Relaxed structures: NaLi2F3

In NaLi2F3, one Na atom in 4 was replaced by Mg, Sr or Pb. All runs used one cell of 24 atoms, in which the atoms and the lattice relaxed.

Mg substituting for Na in NaLi2F3 (P21/m), 1 in 4, relaxed in PBEsol (Quantum ESPRESSO):
24
Lattice="0.0121 -0.0109 -6.1637 -0.0404 5.2326 3.0725 7.8076 -0.0345 3.0973" pbc="T T T"
Na 1.18 1.659 -3.081
F 7.37 -0.034 -2.936
F 2.636 0.609 -1.537
Li 6.222 0.69 -1.53
Na 3.814 2.548 -1.538
Li 0.393 4.353 -1.548
Li 6.482 3.464 -0.171
F 7.365 -0.029 -0.117
Na 1.173 1.664 -0.003
Li 3.773 5.1 -0.04
F 5.231 1.792 0.076
F 2.814 3.398 0.233
F 3.059 0.882 1.545
Mg 4.079 2.57 1.544
Li 1.596 4.164 1.537
F 5.016 4.353 1.543
Li 6.425 0.756 1.552
F 7.442 2.641 1.551
F 2.809 3.402 2.848
F 5.226 1.797 3.02
Li 3.767 5.105 3.118
Li 6.476 3.47 3.267
F 7.744 2.868 4.633
F 5.214 4.351 4.625

Sr substituting for Na in NaLi2F3 (P21/m), 1 in 4, relaxed in PBEsol (Quantum ESPRESSO):
24
Lattice="0.0113 -0.0101 -5.7312 1.0032 6.8436 2.8555 7.2884 1.3512 2.8776" pbc="T T T"
F 2.419 1.362 -4.296
Na 0.812 2.092 -2.837
F 4.753 2.453 -2.831
F 2.225 1.074 -1.43
Li 5.705 1.639 -1.424
F 1.045 4.093 -1.438
Na 4.904 4.526 -1.431
Li 2.091 5.779 -1.439
Na 0.807 2.097 -0.033
F 4.747 2.458 -0.024
F 3.391 5.54 -0.017
Li 7.231 6.241 0.037
Li 4.484 7.287 0.042
F 8.142 7.978 -0.015
Li 5.738 1.607 1.441
Sr 3.355 3.633 1.433
F 0.945 3.954 1.428
Li 2.211 6.368 1.426
F 5.894 6.808 1.432
Li 7.225 6.246 2.835
Li 4.478 7.292 2.816
F 3.385 5.545 2.876
F 8.136 7.983 2.884
F 5.865 6.737 4.298

Pb substituting for Na in NaLi2F3 (P21/m), 1 in 4, relaxed in PBEsol (Quantum ESPRESSO):
24
Lattice="0.0116 -0.0104 -5.905 -0.0361 6.1583 2.9416 7.7805 -0.0074 2.9679" pbc="T T T"
F 2.371 1.063 -4.426
Li 3.335 0.379 -2.937
F 5.093 1.029 -2.928
Na 0.907 1.973 -2.923
Li 6.146 0.272 -1.465
F 2.49 1.237 -1.474
Na 4.383 2.716 -1.472
F 0.17 3.528 -1.482
F 5.643 4.552 -1.473
Li 1.285 5.139 -1.483
Li 3.329 0.384 -0.003
F 5.087 1.034 -0.008
Na 0.901 1.978 -0.033
Li 6.855 4.301 -0.014
F 7.604 6.082 -0.016
F 2.385 4.941 0.098
Li 6.001 0.233 1.488
Pb 3.721 3.324 1.478
F 0.227 3.49 1.471
F 5.613 4.649 1.479
Li 1.08 5.286 1.469
F 2.38 4.946 2.847
Li 6.849 4.307 2.979
F 7.598 6.088 2.977
